Orthorhombic YLuLa6O2 from first principles

YLuLa6O2 was built from GdLa3O (Pm-3m) by replacing Gd by Lu, then making a 2 + 2 superlattice of Lu and Y (110) planes (on the ordered crystal's own axes).

r2SCAN: meta-GGA DFT, gave the structure
HSE06: hybrid DFT, relaxed for itself
PBEsol: plane-wave DFT, relaxed for itself
SevenNet-l3i5: machine-learned potential, relaxed for itself

Computing times, on virtual CPUs of a shared AMD EPYC server
Method | k-points | One run
r2SCAN | 7×5×3 | 2.4 min on 2 CPUs
PBEsol | 7×5×3 | 2.5 min on 1 CPU
r2SCAN+D3(BJ)-ATM | 7×5×3 | 1.7 min on 2 CPUs
HSE06 | 7×5×3 | 72 s on 16 CPUs
SevenNet-l3i5 | n/a | under 1 s on 1 CPU
One run is the wall time to compute the 20-atom cell from scratch, at fixed geometry with those k-points, plus any analysis of its bands, orbitals and charges, which differs between methods.

HSE06 tends to make a metal's bands too wide and its moments too large, so a GGA is often nearer to measurement. The density of states is a broadened average over interpolated bands, and can be 20% or more from the value at the Fermi level itself. The k-mesh alone can make changes of about 3% in the density of states, so its trend here is hardly resolved.

data_YLuLa6O2
_symmetry_space_group_name_H-M 'Pmma'
_symmetry_Int_Tables_number 51
_cell_length_a 7.325
_cell_length_b 5.174
_cell_length_c 14.638
_cell_angle_alpha 90
_cell_angle_beta 90
_cell_angle_gamma 90
loop_
_atom_site_label
_atom_site_fract_x
_atom_site_fract_y
_atom_site_fract_z
O1 0.25 0.5 0.6257
O2 0.25 0.5 0.1243
La1 0 0.5 0.5
La2 0 0.5 0
La3 0.5014 0.5 0.2489
La4 0.25 0 0.6261
La5 0.25 0 0.1238
Y1 0.25 0 0.375
Lu1 0.75 0 0.125

Property | Method and value
Formation energy (eV/atom) | r2SCAN gives −1.235, HSE06 gives −1.158, PBEsol gives −1.184, SevenNet-l3i5 gives −1.114
Volume per atom (Å³) | r2SCAN gives 27.74, HSE06 gives 27.88, PBEsol gives 26.22, SevenNet-l3i5 gives 27.76
Bulk modulus (GPa) | SevenNet-l3i5 gives 54
Density of states within 0.4 eV of E_F (states/eV per atom) | r2SCAN gives 0.90, HSE06 gives 0.75, PBEsol gives 0.94

It has no band gap in r2SCAN, and the states at the Fermi level are mainly La d. It has none in HSE06 either.

At 0 K, SevenNet-l3i5 finds no imaginary vibration in a supercell of 80 atoms.